Relaxed structures: LaY3Pd4O10

Biaxial strain was applied to LaY3Pd4O10 in the (001) plane. Positive strain is tensile. Indices refer to the conventional cell of the ordered crystal (Pm). On the tetragonal axes of the simpler crystal in which Y and La aren't told apart, (001) is of the type {100}. The atoms and the rest of the lattice relaxed, so that the only stress is the imposed one.

LaY3Pd4O10 (Pm), -2.4% biaxial strain in the (001) plane, relaxed in r2SCAN:
{"group": "Pm", "cell": {"a": 6.32, "b": 5.379, "c": 6.68, "beta": 91.68}, "sites": [["La", "1b", 0.2679, 0.5, 0.1079], ["O", "2c", 0.1837, 0.236, 0.4043], ["O", "2c", 0.3969, 0.2556, 0.8038], ["O", "2c", 0.6123, 0.2537, 0.1959], ["O", "2c", 0.8109, 0.2469, 0.6091], ["O", "2c", 0.9912, 0.2441, 0.9931], ["Pd", "1a", 0.4058, 0, 0.3079], ["Pd", "1a", 0.5959, 0, 0.6972], ["Pd", "1b", 0.2954, 0.5, 0.5962], ["Pd", "1b", 0.707, 0.5, 0.4058], ["Y", "1a", 0.094, 0, 0.7402], ["Y", "1a", 0.903, 0, 0.2459], ["Y", "1b", 0.7409, 0.5, 0.8862]]}

LaY3Pd4O10 (Pm), -2.4% biaxial strain in the (001) plane, relaxed in PBEsol:
{"group": "Pm", "cell": {"a": 6.275, "b": 5.337, "c": 6.63, "beta": 91.64}, "sites": [["La", "1b", 0.2677, 0.5, 0.1087], ["O", "2c", 0.1831, 0.2363, 0.4057], ["O", "2c", 0.3981, 0.2554, 0.8054], ["O", "2c", 0.6111, 0.2534, 0.1942], ["O", "2c", 0.8118, 0.2469, 0.6072], ["O", "2c", 0.9911, 0.2442, 0.9933], ["Pd", "1a", 0.4054, 0, 0.3083], ["Pd", "1a", 0.5964, 0, 0.6965], ["Pd", "1b", 0.2967, 0.5, 0.597], ["Pd", "1b", 0.7055, 0.5, 0.4046], ["Y", "1a", 0.0944, 0, 0.7405], ["Y", "1a", 0.903, 0, 0.247], ["Y", "1b", 0.7405, 0.5, 0.8856]]}

LaY3Pd4O10 (Pm), -1.2% biaxial strain in the (001) plane, relaxed in r2SCAN:
{"group": "Pm", "cell": {"a": 6.398, "b": 5.445, "c": 6.578, "beta": 90.93}, "sites": [["La", "1b", 0.2663, 0.5, 0.1071], ["O", "2c", 0.1847, 0.2338, 0.4059], ["O", "2c", 0.3969, 0.2548, 0.8028], ["O", "2c", 0.6115, 0.2537, 0.1951], ["O", "2c", 0.8101, 0.245, 0.6075], ["O", "2c", 0.9917, 0.2447, 0.9941], ["Pd", "1a", 0.4052, 0, 0.3067], ["Pd", "1a", 0.5962, 0, 0.6974], ["Pd", "1b", 0.2965, 0.5, 0.5959], ["Pd", "1b", 0.7055, 0.5, 0.4055], ["Y", "1a", 0.0965, 0, 0.7389], ["Y", "1a", 0.8996, 0, 0.2487], ["Y", "1b", 0.7443, 0.5, 0.8891]]}

LaY3Pd4O10 (Pm), -1.2% biaxial strain in the (001) plane, relaxed in PBEsol:
{"group": "Pm", "cell": {"a": 6.352, "b": 5.402, "c": 6.529, "beta": 90.92}, "sites": [["La", "1b", 0.2663, 0.5, 0.1079], ["O", "2c", 0.1841, 0.2341, 0.4071], ["O", "2c", 0.3981, 0.2547, 0.8043], ["O", "2c", 0.6102, 0.2534, 0.1936], ["O", "2c", 0.8109, 0.245, 0.6057], ["O", "2c", 0.9917, 0.2449, 0.9943], ["Pd", "1a", 0.4048, 0, 0.3072], ["Pd", "1a", 0.5967, 0, 0.6965], ["Pd", "1b", 0.2977, 0.5, 0.5965], ["Pd", "1b", 0.704, 0.5, 0.4044], ["Y", "1a", 0.0969, 0, 0.7393], ["Y", "1a", 0.8996, 0, 0.2496], ["Y", "1b", 0.7438, 0.5, 0.8886]]}

LaY3Pd4O10 (Pm), +1.2% biaxial strain in the (001) plane, relaxed in r2SCAN:
{"group": "Pm", "cell": {"a": 6.399, "b": 5.577, "c": 6.555, "beta": 90.71}, "sites": [["La", "1b", 0.8948, 0.5, 0.2634], ["O", "2c", 0.004, 0.2458, 0.993], ["O", "2c", 0.1994, 0.2528, 0.395], ["O", "2c", 0.3955, 0.2418, 0.8073], ["O", "2c", 0.5914, 0.2306, 0.1879], ["O", "2c", 0.8062, 0.254, 0.6106], ["Pd", "1a", 0.3026, 0, 0.5955], ["Pd", "1a", 0.6955, 0, 0.4051], ["Pd", "1b", 0.4051, 0.5, 0.2984], ["Pd", "1b", 0.5946, 0.5, 0.7023], ["Y", "1a", 0.2625, 0, 0.1035], ["Y", "1a", 0.7463, 0, 0.8913], ["Y", "1b", 0.1056, 0.5, 0.753]]}

LaY3Pd4O10 (Pm), +1.2% biaxial strain in the (001) plane, relaxed in PBEsol:
{"group": "Pm", "cell": {"a": 6.35, "b": 5.534, "c": 6.508, "beta": 90.65}, "sites": [["La", "1b", 0.8941, 0.5, 0.2635], ["O", "2c", 0.0039, 0.2461, 0.993], ["O", "2c", 0.198, 0.2527, 0.3965], ["O", "2c", 0.397, 0.2418, 0.8079], ["O", "2c", 0.5905, 0.2308, 0.1873], ["O", "2c", 0.8075, 0.2536, 0.6093], ["Pd", "1a", 0.3036, 0, 0.5959], ["Pd", "1a", 0.6949, 0, 0.4048], ["Pd", "1b", 0.4047, 0.5, 0.2995], ["Pd", "1b", 0.5955, 0.5, 0.7008], ["Y", "1a", 0.2618, 0, 0.1042], ["Y", "1a", 0.7458, 0, 0.8912], ["Y", "1b", 0.1059, 0.5, 0.7521]]}

LaY3Pd4O10 (Pm), +2.4% biaxial strain in the (001) plane, relaxed in r2SCAN:
{"group": "Pm", "cell": {"a": 6.319, "b": 5.643, "c": 6.633, "beta": 91.61}, "sites": [["La", "1b", 0.8955, 0.5, 0.2617], ["O", "2c", 0.0031, 0.2461, 0.9937], ["O", "2c", 0.2003, 0.2515, 0.3935], ["O", "2c", 0.397, 0.2408, 0.805], ["O", "2c", 0.5901, 0.2295, 0.1903], ["O", "2c", 0.807, 0.2543, 0.6104], ["Pd", "1a", 0.3025, 0, 0.5946], ["Pd", "1a", 0.6966, 0, 0.4056], ["Pd", "1b", 0.4054, 0.5, 0.2995], ["Pd", "1b", 0.5947, 0.5, 0.7003], ["Y", "1a", 0.2626, 0, 0.1086], ["Y", "1a", 0.7443, 0, 0.8859], ["Y", "1b", 0.1033, 0.5, 0.758]]}

LaY3Pd4O10 (Pm), +2.4% biaxial strain in the (001) plane, relaxed in PBEsol:
{"group": "Pm", "cell": {"a": 6.272, "b": 5.599, "c": 6.585, "beta": 91.55}, "sites": [["La", "1b", 0.8949, 0.5, 0.2618], ["O", "2c", 0.003, 0.2464, 0.9938], ["O", "2c", 0.199, 0.2514, 0.395], ["O", "2c", 0.3983, 0.2408, 0.8054], ["O", "2c", 0.5893, 0.2298, 0.1898], ["O", "2c", 0.8083, 0.254, 0.6091], ["Pd", "1a", 0.3037, 0, 0.5949], ["Pd", "1a", 0.6959, 0, 0.4053], ["Pd", "1b", 0.4051, 0.5, 0.3006], ["Pd", "1b", 0.5954, 0.5, 0.6989], ["Y", "1a", 0.2618, 0, 0.1095], ["Y", "1a", 0.7439, 0, 0.8856], ["Y", "1b", 0.1036, 0.5, 0.7571]]}

LaY3Pd4O10 (Pm), +2.4% biaxial strain in the (001) plane, other dimensions held, relaxed in r2SCAN:
{"group": "Pm", "cell": {"a": 6.484, "b": 5.643, "c": 6.632, "beta": 90.13}, "sites": [["La", "1b", 0.1046, 0.5, 0.2655], ["O", "2c", 0.1973, 0.2539, 0.6122], ["O", "2c", 0.4061, 0.2305, 0.1909], ["O", "2c", 0.6082, 0.2418, 0.8031], ["O", "2c", 0.7984, 0.2523, 0.3922], ["O", "2c", 0.9954, 0.2455, 0.9938], ["Pd", "1a", 0.3059, 0, 0.4068], ["Pd", "1a", 0.6978, 0, 0.5928], ["Pd", "1b", 0.4081, 0.5, 0.7009], ["Pd", "1b", 0.5932, 0.5, 0.2989], ["Y", "1a", 0.2484, 0, 0.8922], ["Y", "1a", 0.7381, 0, 0.1027], ["Y", "1b", 0.8931, 0.5, 0.7558]]}

LaY3Pd4O10 (Pm), +2.4% biaxial strain in the (001) plane, other dimensions held, relaxed in PBEsol:
{"group": "Pm", "cell": {"a": 6.436, "b": 5.599, "c": 6.585, "beta": 90.16}, "sites": [["La", "1b", 0.1054, 0.5, 0.2655], ["O", "2c", 0.1962, 0.2535, 0.6107], ["O", "2c", 0.4071, 0.2307, 0.1905], ["O", "2c", 0.6065, 0.2418, 0.8036], ["O", "2c", 0.7996, 0.2523, 0.3939], ["O", "2c", 0.9955, 0.2458, 0.9938], ["Pd", "1a", 0.3065, 0, 0.4065], ["Pd", "1a", 0.6966, 0, 0.5932], ["Pd", "1b", 0.4074, 0.5, 0.6993], ["Pd", "1b", 0.5935, 0.5, 0.3002], ["Y", "1a", 0.2491, 0, 0.8921], ["Y", "1a", 0.7388, 0, 0.1035], ["Y", "1b", 0.8926, 0.5, 0.7548]]}
